Relaxed structures: FeCoSi

The amount of Ga in FeCoSi was varied, by putting it in place of one Si atom in cells of 24 and 12 atoms. In each cell the atoms and the lattice relaxed.

Ga substituting for Si in FeCoSi (Pnma), 12.5% Ga, spin-polarized, relaxed in PBEsol:
24
Lattice="-4.8127 3.7569 -0.0458 4.8127 3.7569 0.0458 -0.0671 -3.7569 -7.0648" pbc="T T T"
Co -1.633 0.939 -6.642
Co 3.161 0.939 -6.568
Si -3.938 0.939 -6.391
Si 0.833 0.939 -6.366
Fe -0.255 -0.957 -5.461
Fe -0.255 2.835 -5.461
Fe 2.133 -0.923 -5.169
Fe 2.133 2.801 -5.169
Ga -1.437 0.939 -4.254
Si 3.364 0.939 -4.251
Co 0.958 0.939 -3.994
Co 0.818 4.696 -3.99
Co 3.915 2.761 -2.996
Co -0.897 2.875 -3.041
Si -3.415 2.794 -2.83
Si 1.397 2.841 -2.784
Fe -2.223 0.939 -1.884
Fe -2.226 4.696 -1.918
Fe 0.185 0.939 -1.646
Fe 0.181 4.696 -1.595
Si -0.943 2.814 -0.706
Si 3.87 2.822 -0.661
Co -3.265 2.825 -0.501
Co 1.548 2.81 -0.455

Ga substituting for Si in FeCoSi (Pnma), 12.5% Ga, spin-polarized, relaxed in HISS (doubtful):
24
Lattice="-5.0082 3.9493 -0.0557 5.0082 3.9493 0.0557 -0.0839 -3.9493 -7.1115" pbc="T T T"
Co -1.607 0.987 -6.653
Si -4.044 0.987 -6.604
Si 0.906 0.987 -6.572
Co 3.312 0.987 -6.511
Fe -0.117 -1.01 -5.333
Fe 2.397 -0.947 -5.334
Fe 2.397 2.921 -5.334
Fe -0.117 2.985 -5.333
Co -4.111 0.987 -4.162
Ga -1.535 0.987 -4.224
Co 0.967 0.987 -4.093
Si 3.527 0.987 -4.112
Si -3.608 2.94 -3.008
Co -1.07 3.035 -2.954
Si 1.4 2.984 -2.953
Co 3.938 2.889 -2.898
Fe -2.505 0.987 -1.791
Fe 0.046 0.987 -1.804
Fe -2.475 4.937 -1.78
Fe 0.053 4.937 -1.772
Co -3.402 2.969 -0.587
Si -0.986 2.936 -0.526
Co 1.606 2.955 -0.531
Si 4.022 2.988 -0.47

Ga substituting for Si in FeCoSi (Pnma), 12.5% Ga, spin-polarized, relaxed in HSE06 (doubtful):
24
Lattice="-4.953 3.949 -0.0281 4.953 3.949 0.0281 -0.0424 -3.949 -7.1341" pbc="T T T"
Si -3.981 0.987 -6.57
Co -1.577 0.987 -6.648
Si 0.928 0.987 -6.551
Co 3.351 0.987 -6.584
Fe 2.385 -0.951 -5.373
Fe 2.385 2.925 -5.373
Fe -0.09 -1.004 -5.34
Fe -0.09 2.979 -5.34
Ga -1.493 0.987 -4.207
Co -4.058 0.987 -4.126
Co 0.992 0.987 -4.099
Si 3.457 0.987 -4.142
Co 3.965 2.902 -2.965
Si -3.517 2.954 -2.992
Co -0.988 3.021 -2.994
Si 1.436 2.969 -2.964
Fe -2.44 0.987 -1.762
Fe 0.056 0.987 -1.816
Fe -2.428 4.936 -1.768
Fe 0.057 4.936 -1.779
Co -3.403 2.962 -0.56
Si -0.979 2.954 -0.576
Co 1.55 2.962 -0.531
Si 3.974 2.97 -0.548

Ga substituting for Si in FeCoSi (Pnma), 25% Ga, spin-polarized, relaxed in PBEsol:
12
Lattice="0 -3.7745 0 -4.8306 0 -0.0502 -0.0734 0 -7.1032" pbc="T T T"
Co -1.663 -2.831 -6.673
Si -3.994 -2.831 -6.437
Fe -0.273 -0.944 -5.494
Fe -2.713 -0.944 -5.283
Ga -1.458 -2.831 -4.281
Co -3.923 -2.831 -4.066
Co -0.84 -0.944 -3.01
Si -3.37 -0.944 -2.871
Fe -2.245 -2.831 -1.891
Fe -4.648 -2.831 -1.705
Si -0.982 -0.944 -0.697
Co -3.316 -0.944 -0.514

Ga substituting for Si in FeCoSi (Pnma), 25% Ga, spin-polarized, relaxed in HISS (doubtful):
12
Lattice="0 -4.0016 0 -5.007 0 -0.076 -0.1135 0 -7.1633" pbc="T T T"
Si -4.103 -3.001 -6.675
Co -1.655 -3.001 -6.683
Fe -2.646 -1 -5.483
Fe -0.124 -1 -5.351
Co -4.119 -3.001 -4.214
Ga -1.56 -3.001 -4.231
Si -3.618 -1 -3.072
Co -1.132 -1 -2.894
Fe -4.98 -3.001 -1.91
Fe -2.515 -3.001 -1.768
Co -3.346 -1 -0.634
Si -0.924 -1 -0.52

Ga substituting for Si in FeCoSi (Pnma), 25% Ga, spin-polarized, relaxed in HSE06 (doubtful):
12
Lattice="0 -4.0136 0 -4.9745 0 -0.0765 -0.1139 0 -7.1377" pbc="T T T"
Co -1.627 -3.01 -6.673
Si -4.055 -3.01 -6.626
Fe -2.631 -1.003 -5.463
Fe -0.132 -1.003 -5.308
Co -4.136 -3.01 -4.182
Ga -1.587 -3.01 -4.229
Si -3.612 -1.003 -3.072
Co -1.128 -1.003 -2.885
Fe -4.951 -3.01 -1.884
Fe -2.469 -3.01 -1.781
Co -3.309 -1.003 -0.655
Si -0.892 -1.003 -0.528
